Relaxed structures: NaInS2

In NaInS2, every S atom was replaced by O or Se. Each began in the structure of NaInS2, and the atoms and the lattice relaxed within its symmetry.

NaInSe2 (R-3m), relaxed in LDA (CP2K):
{"group": "R-3m", "cell": {"a": 3.946, "c": 20.571}, "sites": [["In", "3a", 0, 0, 0], ["Na", "3b", 0, 0, 0.5], ["Se", "6c", 0, 0, 0.2588]]}

NaInSe2 (R-3m), held on the lattice of NaInS2, relaxed in LDA (CP2K):
{"group": "R-3m", "cell": {"a": 3.772, "c": 19.653}, "sites": [["In", "3a", 0, 0, 0], ["Na", "3b", 0, 0, 0.5], ["Se", "6c", 0, 0, 0.2545]]}
